SnSi3CGe3 (P3m1)

The starting structure is that of SiGe (P6_3mc), with 1/4 of the Ge replaced by C and 1/4 of the Si replaced by Sn in one ordered arrangement.

Method
r2SCAN: meta-GGA DFT (VASP), gave the structure
PET-OMAD-S: machine-learned potential, relaxed for itself

Computing times, on virtual CPUs of a shared Intel Xeon server
Method | k-points | One run
r2SCAN (VASP) | 12×12×3 | not given
r2SCAN (GPAW) | 12×12×3 | 2.3 min on 6 CPUs
rSCAN (GPAW) | 12×12×3 | 5.9 min on 2 CPUs
SCAN+rVV10 (VASP) | 12×12×3 | not given
HSE06 (VASP) | 12×12×4 | not given
PET-OMAD-S | n/a | under 1 s on 1 CPU
One run is the wall time to compute the 8-atom cell from scratch, at fixed geometry with those k-points, plus any analysis of its bands, orbitals and charges, which differs between methods. HSE06 (VASP) takes its exact exchange from every second k-point along each axis.

The formation energy's elemental references include diamond-cubic C. The density of states is a broadened average over interpolated bands, and can be 20% or more from the value at the Fermi level itself.

Properties
Method | Formation energy (eV/atom) | Volume per atom (Å³) | Bulk modulus (GPa) | Density of states at E_F (states/eV per atom)
r2SCAN | 0.213 | 19.90 | n/a | 0.03
PET-OMAD-S | 0.203 | 19.75 | 85 | n/a

It has no band gap in r2SCAN. It has none in HSE06 either.

Stability
At 0 K, PET-OMAD-S finds no imaginary vibration in a supercell of 32 atoms. In r2SCAN it is unstable against its elements.

Structure
data_SnSi3CGe3
_symmetry_space_group_name_H-M 'P3m1'
_symmetry_Int_Tables_number 156
_cell_length_a 3.812
_cell_length_b 3.812
_cell_length_c 12.65
_cell_angle_alpha 90
_cell_angle_beta 90
_cell_angle_gamma 120
loop_
_atom_site_label
_atom_site_fract_x
_atom_site_fract_y
_atom_site_fract_z
C1 0 0 0.5176
Si1 0 0 0.1858
Si2 0.3333 0.6667 0.9286
Si3 0 0 0.6688
Ge1 0.3333 0.6667 0.2523
Ge2 0 0 0.9955
Ge3 0.3333 0.6667 0.7394
Sn1 0.3333 0.6667 0.462